Crystal record: Fe2Co3Ni3 (Fmmm)

The starting structure is that of FeCo3 (Pm-3m), with 1/2 of the Co replaced by Ni in one ordered arrangement.

How was it computed?
We optimised the atoms and lattice with plane-wave PBEsol, keeping the symmetry. For comparison we relaxed it with the machine-learned potential PET-OMat-S.

Computing times, on virtual CPUs of a shared Intel Xeon (Granite Rapids) server
Method | k-points | One run
PBEsol | 9×9×9 | 2.5 min on 4 CPUs
PET-OMat-S | n/a | under 1 s on 1 CPU
One run is the wall time to compute the 8-atom cell from scratch, at fixed geometry with those k-points, plus any analysis of its bands, orbitals and charges, which differs between methods.

The density of states is a broadened average over interpolated bands, and can be 20% or more from the value at the Fermi level itself. The spins were started parallel, and another order may lie lower. The k-mesh alone can make changes of about 3% in the density of states, so its trend here is hardly resolved.

Where are the atoms?
The crystal is orthorhombic (Fmmm). Its primitive cell in POSCAR format:
Fe2Co3Ni3
1.0
3.4871 0 -3.4671
0 3.5018 -3.4671
3.4871 3.5018 0
Fe Co Ni
2 3 3
Direct
0.5 0.5 0
0 0 0.5
0 0 0
0 0.5 0
0.5 0 0.5
0 0.5 0.5
0.5 0 0
0.5 0.5 0.5

What is known of its stability?
At 0 K, PET-OMat-S finds no imaginary vibration in a supercell of 64 atoms.

What does the calculation predict?
Property | PBEsol | PET-OMat-S
Formation energy (eV/atom) | −0.039 | −0.046
Spin moment per atom (μB) | 1.48 | n/a
Volume per atom (Å³) | 10.58 | 10.99
Bulk modulus (GPa) | 221 | 183
Density of states at E_F (states/eV per atom) | 0.84 | n/a
Shear modulus (GPa) | 107 | 89

It has no band gap in PBEsol, and the states at the Fermi level are mainly Co d and Ni d. The force field EAM disagrees on the shear modulus, giving 60 GPa.